InGaSb2N4 (I-4)

InGaSb2N4 was derived from InGaAl2N4 (I-4; itself made from InAlN2 by substitution) by replacing Al by Sb.

Structure relaxed by PBEsol in the program VASP. Relaxed separately: the machine-learned potential PET-OMAD-S.

Computing times, on virtual CPUs of a shared server
Method | k-points | One run
PBEsol (VASP) | 11×11×11 | 3.4 min on 2 CPUs
PET-OMAD-S | n/a | under 1 s on 1 CPU
One run is the wall time to compute the 8-atom cell from scratch, at fixed geometry with those k-points, plus any analysis of its bands, orbitals and charges, which differs between methods.

A machine-learned potential finds that this structure, once disturbed, distorts and gains at least 147 meV per atom. The density of states is a broadened average over interpolated bands, and can be 20% or more from the value at the Fermi level itself.

data_InGaSb2N4
_symmetry_space_group_name_H-M 'I-4'
_symmetry_Int_Tables_number 82
_cell_length_a 5.028
_cell_length_b 5.028
_cell_length_c 9.922
_cell_angle_alpha 90
_cell_angle_beta 90
_cell_angle_gamma 90
loop_
_atom_site_label
_atom_site_fract_x
_atom_site_fract_y
_atom_site_fract_z
N1 0.2812 0.2736 0.1194
Sb1 0 0.5 0.25
Sb2 0 0 0
Ga1 0 0 0.5
In1 0.5 0 0.25

Formation energy (eV/atom): PBEsol gives 0.369, PET-OMAD-S gives 0.379
Volume per atom (Å³): PBEsol gives 15.68, PET-OMAD-S gives 15.77
Density of states at E_F (states/eV per atom): PBEsol gives 0.37

It has no band gap in PBEsol.

At 0 K, PET-OMAD-S finds it unstable, with imaginary vibration at the zone centre (down to 224i cm⁻¹). In PBEsol it is unstable against its elements.